Tetragonal Fe4CoMn3 from first principles

Fe4CoMn3 was built from Fe4CoNi3 (P4/mmm; itself made from NiFe by substitution) by replacing Ni by Mn.

Method
PBEsol: plane-wave DFT, gave the structure
HSE06: hybrid DFT, relaxed for itself
PET-OMat-S: machine-learned potential, relaxed for itself

Computing times, on virtual CPUs of a shared Intel Xeon server
Method | k-points | One run
PBEsol | 16×16×3 | 2.8 min on 1 CPU
HSE06 | 13×13×3 | 2 min on 16 CPUs
PET-OMat-S | n/a | under 1 s on 1 CPU
PBEsol+DMFT (w2dynamics) | 16×16×4 | not given
One run is the wall time to compute the 8-atom cell from scratch, at fixed geometry with those k-points, plus any analysis of its bands, orbitals and charges, which differs between methods. DMFT's k-points and times are for primitive cells, which can have fewer atoms, and one run covers its bands and all the iterations of its loop.

The formation energy's elemental references include antiferromagnetic fcc Mn. HSE06 tends to make a metal's bands too wide and its moments too large, so a GGA is often nearer to measurement. The density of states is a broadened average over interpolated bands, and can be 20% or more from the value at the Fermi level itself. Bulk Fe4CoMn3 was computed with parallel spins. At its relaxed geometry under PBEsol, the lower of two antiparallel starts ends about 15 meV per magnetic atom higher, and no other order was tried.

Structure
The crystal is tetragonal, P4/mmm (No. 123), with a = 2.440 Å, c = 13.913 Å. Its sites are Fe 2g (0, 0, 0.3748), 2g (0, 0, 0.1253); Co 1d (1/2, 1/2, 1/2); Mn 2h (1/2, 1/2, 0.2486), 1c (1/2, 1/2, 0).

Stability
At 0 K, PET-OMat-S finds no imaginary vibration at the zone centre.

Properties
Formation energy (eV/atom): PET-OMat-S gives 0.029
Spin moment per atom (μB): HSE06 gives 3.27
Volume per atom (Å³): PET-OMat-S gives 11.05
Bulk modulus (GPa): PET-OMat-S gives 102
Density of states at E_F (states/eV per atom): HSE06 gives 0.44

r2SCAN in a DFT program has no result, as it relaxes the crystal to another structure. Dynamical mean-field theory (PBEsol+DMFT in w2dynamics; U = 7.3 eV and J = 0.88 eV on Co d; U = 6.6 eV and J = 0.82 eV on Fe d; U = 6 eV and J = 0.76 eV on Mn d) describes the paramagnet at 600 K. Such results depend on U and J. The paramagnet is a Fermi liquid. It has a mass enhancement of 1.9 and unscreened d moments of up to 0.8 μB.